Relaxed structures: Mo2RhCo

A uniaxial stress strained Mo2RhCo along [001]. Positive strain is tensile. Indices refer to the conventional cell of the ordered crystal (Pmmm). On the tetragonal axes of the simpler crystal in which Co and Rh aren't told apart, [001] is of the type <100>. The atoms and the rest of the lattice relaxed, so that the only stress is the imposed one.

Mo2RhCo (Pmmm), +1.2% uniaxial strain along [001], relaxed in r2SCAN:
{"group": "Pmmm", "cell": {"a": 2.684, "b": 3.772, "c": 5.42}, "sites": [["Co", "1f", 0.5, 0.5, 0], ["Mo", "2q", 0, 0, 0.2381], ["Rh", "1h", 0.5, 0.5, 0.5]]}

Mo2RhCo (Pmmm), +1.2% uniaxial strain along [001], relaxed in PBEsol:
{"group": "Pmmm", "cell": {"a": 2.67, "b": 3.754, "c": 5.392}, "sites": [["Co", "1f", 0.5, 0.5, 0], ["Mo", "2q", 0, 0, 0.2399], ["Rh", "1h", 0.5, 0.5, 0.5]]}

Mo2RhCo (Pmmm), +1.2% uniaxial strain along [001], relaxed in HSE06:
{"group": "Pmmm", "cell": {"a": 2.672, "b": 3.756, "c": 5.38}, "sites": [["Co", "1f", 0.5, 0.5, 0], ["Mo", "2q", 0, 0, 0.2368], ["Rh", "1h", 0.5, 0.5, 0.5]]}

Mo2RhCo (Pmmm), +2.4% uniaxial strain along [001], relaxed in r2SCAN:
{"group": "Pmmm", "cell": {"a": 2.683, "b": 3.752, "c": 5.484}, "sites": [["Co", "1f", 0.5, 0.5, 0], ["Mo", "2q", 0, 0, 0.2362], ["Rh", "1h", 0.5, 0.5, 0.5]]}

Mo2RhCo (Pmmm), +2.4% uniaxial strain along [001], relaxed in PBEsol:
{"group": "Pmmm", "cell": {"a": 2.669, "b": 3.734, "c": 5.456}, "sites": [["Co", "1f", 0.5, 0.5, 0], ["Mo", "2q", 0, 0, 0.2385], ["Rh", "1h", 0.5, 0.5, 0.5]]}

Mo2RhCo (Pmmm), +2.4% uniaxial strain along [001], relaxed in HSE06:
{"group": "Pmmm", "cell": {"a": 2.671, "b": 3.737, "c": 5.444}, "sites": [["Co", "1f", 0.5, 0.5, 0], ["Mo", "2q", 0, 0, 0.2354], ["Rh", "1h", 0.5, 0.5, 0.5]]}

Mo2RhCo (Pmmm), +3.6% uniaxial strain along [001], relaxed in r2SCAN:
{"group": "Pmmm", "cell": {"a": 2.683, "b": 3.73, "c": 5.548}, "sites": [["Co", "1f", 0.5, 0.5, 0], ["Mo", "2q", 0, 0, 0.2341], ["Rh", "1h", 0.5, 0.5, 0.5]]}

Mo2RhCo (Pmmm), +3.6% uniaxial strain along [001], relaxed in PBEsol:
{"group": "Pmmm", "cell": {"a": 2.668, "b": 3.713, "c": 5.52}, "sites": [["Co", "1f", 0.5, 0.5, 0], ["Mo", "2q", 0, 0, 0.2369], ["Rh", "1h", 0.5, 0.5, 0.5]]}

Mo2RhCo (Pmmm), +3.6% uniaxial strain along [001], relaxed in HSE06:
{"group": "Pmmm", "cell": {"a": 2.67, "b": 3.72, "c": 5.508}, "sites": [["Co", "1f", 0.5, 0.5, 0], ["Mo", "2q", 0, 0, 0.2339], ["Rh", "1h", 0.5, 0.5, 0.5]]}

Mo2RhCo (Pmmm), +3.6% uniaxial strain along [001], other dimensions held, relaxed in r2SCAN:
{"group": "Pmmm", "cell": {"a": 2.685, "b": 3.791, "c": 5.548}, "sites": [["Co", "1f", 0.5, 0.5, 0], ["Mo", "2q", 0, 0, 0.2357], ["Rh", "1h", 0.5, 0.5, 0.5]]}

Mo2RhCo (Pmmm), +3.6% uniaxial strain along [001], other dimensions held, relaxed in PBEsol:
{"group": "Pmmm", "cell": {"a": 2.672, "b": 3.772, "c": 5.52}, "sites": [["Co", "1f", 0.5, 0.5, 0], ["Mo", "2q", 0, 0, 0.2383], ["Rh", "1h", 0.5, 0.5, 0.5]]}

Mo2RhCo (Pmmm), +3.6% uniaxial strain along [001], other dimensions held, relaxed in HSE06:
{"group": "Pmmm", "cell": {"a": 2.673, "b": 3.774, "c": 5.508}, "sites": [["Co", "1f", 0.5, 0.5, 0], ["Mo", "2q", 0, 0, 0.2347], ["Rh", "1h", 0.5, 0.5, 0.5]]}
